Crystal record: Ga2Sn4BiAs (P1)

This crystal was derived from GaSn2Bi (I-42d) by replacing 50% of the Bi by As in an ordered pattern, then rearranging the Ga and Bi atoms into a pattern of space group P1.

The DFT code relaxed the cell in PBEsol, with the DFT code's soft PAW datasets, plane waves to 420 eV, Gaussian smearing of 0.1 eV. That geometry also served for the hybrid HSE06. A copy was also relaxed with the machine-learned potential PET-OMat-S.

Computing times, on virtual CPUs of a shared AMD EPYC server
Method | k-points | One run
PBEsol | 5×5×4 | 3.4 min on 2 CPUs
r2SCAN | 5×5×4 | 2.5 min on 2 CPUs
HSE06 | 5×5×4 | 2.1 min on 16 CPUs
PET-OMat-S | n/a | under 1 s on 1 CPU
One run is the wall time to compute the 16-atom cell from scratch, at fixed geometry with those k-points, plus any analysis of its bands, orbitals and charges, which differs between methods.

HSE06 tends to make a metal's bands too wide and its moments too large, so a GGA is often nearer to measurement. The density of states is a broadened average over interpolated bands, and can be 20% or more from the value at the Fermi level itself.

Formation energy (eV/atom): PBEsol gives 0.038, PET-OMat-S gives 0.018
Volume per atom (Å³): PBEsol gives 31.01, PET-OMat-S gives 32.78
Bulk modulus (GPa): PET-OMat-S gives 37
Density of states within 0.4 eV of E_F (states/eV per atom): PBEsol gives 0.19, HSE06 gives 0.10

It has no band gap in PBEsol. It has none in HSE06 either.

At 0 K, r2SCAN in a DFT program finds no imaginary vibration at the zone centre. In PBEsol another ordering, of space group C2, lies 4 meV/atom lower.

The crystal is triclinic, P1 (No. 1), with a = 7.668 Å, b = 7.682 Å, c = 8.909 Å, α = 89.9°, β = 90.0°, γ = 71.0°. Its sites are Ga (0.009, 0.493, 0.244), (0.002, 0.022, 0.009), (0.500, 0.474, 0.496), (0.508, 0.491, 0.007); Bi (0.492, 0.004, 0.753), (0.993, 0.009, 0.494); Sn (0.869, 0.382, 0.003), (0.395, 0.841, 0.479), (0.368, 0.413, 0.756), (0.872, 0.860, 0.225), (0.361, 0.853, 0.021), (0.859, 0.414, 0.493), (0.375, 0.378, 0.246), (0.897, 0.866, 0.776); As (0.998, 0.498, 0.752), (0.501, 0.003, 0.245).